Trigonal CuFeMn2O6 from first principles

The starting structure is that of NiTiO3 (R-3), with Ti replaced by Mn and Ni replaced by equal parts of Cu and Fe in one ordered arrangement.

The geometry is from PBEsol (420 eV cutoff) under symmetry constraints. Single-point runs followed with the hybrid HSE06. Values from the machine-learned potential SevenNet-l3i5 follow a separate relaxation.

Computing times, on virtual CPUs of a shared Intel Xeon (Granite Rapids) server
Method | k-points | One run
PBEsol | 7×7×7 | 2.4 min on 2 CPUs
r2SCAN | 7×7×7 | 3.9 min on 2 CPUs
HSE06 | 4×4×4 | 4.4 min on 4 CPUs
SevenNet-l3i5 | n/a | under 1 s on 1 CPU
One run is the wall time to compute the 10-atom cell from scratch, at fixed geometry with those k-points, plus any analysis of its bands, orbitals and charges, which differs between methods.

The formation energy's elemental references include antiferromagnetic fcc Mn. Bulk CuFeMn2O6 was computed with one antiparallel order, which can lower its symmetry. At its relaxed geometry under PBEsol, the parallel order ends about 220 meV per magnetic atom higher, and no other order was tried.

Band gap (eV): PBEsol gives 0.18, HSE06 gives 0.79
Formation energy (eV/atom): PBEsol gives −1.438
Spin moment per atom (μB): PBEsol gives 0.10, HSE06 gives 0.10
Volume per atom (Å³): PBEsol gives 9.42, SevenNet-l3i5 gives 10.22

The PBEsol gap is so narrow that the bands may be crossed or inverted.

At 0 K, SevenNet-l3i5 finds it unstable against strain.

The crystal is trigonal (R3). Its primitive cell in JSON:
{"lattice_angstrom": [[-2.4403, -1.4089, -4.5661], [0.0, 2.8179, -4.5661], [2.4403, -1.4089, -4.5661]], "species": ["O", "O", "O", "O", "O", "O", "Mn", "Mn", "Fe", "Cu"], "fractional": [[0.2318, 0.5646, 0.9318], [0.9318, 0.2318, 0.5646], [0.5646, 0.9318, 0.2318], [0.7853, 0.4371, 0.0421], [0.0421, 0.7853, 0.4371], [0.4371, 0.0421, 0.7853], [0.1572, 0.1572, 0.1572], [0.8426, 0.8426, 0.8426], [0.6396, 0.6396, 0.6396], [0.368, 0.368, 0.368]]}